Relaxed structures: FeCo2Ni

The amount of Au in FeCo2Ni was varied, by putting it in place of one Ni atom in cells of 32 and 16 atoms. In each cell the atoms and the lattice relaxed.

Au substituting for Ni in FeCo2Ni (P4/mmm), 12.5% Au, spin-polarized, relaxed in PBEsol (VASP):
{"group": "I4/mmm", "cell": {"a": 9.909, "c": 7.031}, "sites": [["Au", "2a", 0, 0, 0], ["Co", "16k", 0.1246, 0.3754, 0.25], ["Co", "16m", 0.1284, 0.1284, 0.2574], ["Fe", "8i", 0, 0.2571, 0], ["Fe", "8j", 0, 0.2515, 0.5], ["Ni", "2b", 0, 0, 0.5], ["Ni", "4c", 0, 0.5, 0], ["Ni", "8h", 0.2484, 0.2484, 0]]}

Au substituting for Ni in FeCo2Ni (P4/mmm), 25% Au, spin-polarized, relaxed in PBEsol (VASP):
{"group": "I4/mmm", "cell": {"a": 7.056, "c": 7.072}, "sites": [["Au", "2b", 0, 0, 0.5], ["Co", "16n", 0, 0.2561, 0.2453], ["Fe", "8h", 0.243, 0.243, 0], ["Ni", "2a", 0, 0, 0], ["Ni", "4c", 0, 0.5, 0]]}
